Crystal record: BaSrMgS2I2 (I4mm)

BaSrMgS2I2 was derived from Ba2MgS2I2 (I4/mmm) by replacing 50% of the Ba by Sr in an ordered pattern.

How was it computed?
VASP relaxed the cell in HSE06, with PBE PAW potentials (Mg, S, Sr_sv, I_GW, Ba_sv_GW), a 520 eV cutoff, Gaussian smearing of 0.02 eV, 25% exact exchange screened at 0.2 1/Å, and energies, forces and stresses corrected to twice the k-points along each axis by r2SCAN's change. A copy was also relaxed with r2SCAN (VASP) and the machine-learned potential MACE-MPA-0.

Computing times, on virtual CPUs of a shared Intel Xeon server
Method | k-points | One run
HSE06 (VASP) | 3×3×3 | not given
r2SCAN (VASP) | 5×5×5 | not given
MS2 (GPAW) | 5×5×5 | 12 min on 6 CPUs
Hartree-Fock (VASP) | 3×3×3 | not given
MACE-MPA-0 | n/a | under 1 s on 1 CPU
One run is the wall time to compute the 7-atom cell from scratch, at fixed geometry with those k-points, plus any analysis of its bands, orbitals and charges, which differs between methods. Semilocal runs correct the energies, forces and stresses of HSE06 (VASP) and Hartree-Fock (VASP) for a coarse k-mesh, and a single run's time leaves them out.

Spin-orbit coupling is left out of the properties listed below, though the crystal holds I. The formation energy's elemental references include the I2 molecule and the S8 molecule. The HSE06 k-mesh is coarse, which can put its gap about 0.05 eV off.

Where are the atoms?
{"space_group": "I4mm (No. 107)", "abc_angstrom": [4.957, 4.957, 17.559], "angles": [90, 90, 90], "sites": [["Mg", "2a", 0, 0, 0.0053], ["S", "4b", 0, 0.5, 0.0029], ["I", "2a", 0, 0, 0.8153], ["I", "2a", 0, 0, 0.1801], ["Sr", "2a", 0, 0, 0.6061], ["Ba", "2a", 0, 0, 0.3874]]}

What does the calculation predict?
Method | Band gap (eV) | Formation energy (eV/atom) | Volume per atom (Å³) | Bulk modulus (GPa)
HSE06 | 3.22 | −1.943 | 30.82 | 33
r2SCAN | 2.75 | −2.087 | 30.92 | 35
MACE-MPA-0 | n/a | −1.798 | 31.34 | 33

In HSE06 the gap is indirect. Hartree-Fock typically makes a semiconductor's gap 5.9 eV too wide. Hartree-Fock in the program VASP disagrees on the band gap, giving 9.12 eV. LDA in the program Quantum ESPRESSO disagrees on the volume per atom, giving 28.56 Å³.

What is known of its stability?
At 0 K, PBEsol in the program VASP finds no imaginary vibration at the zone centre.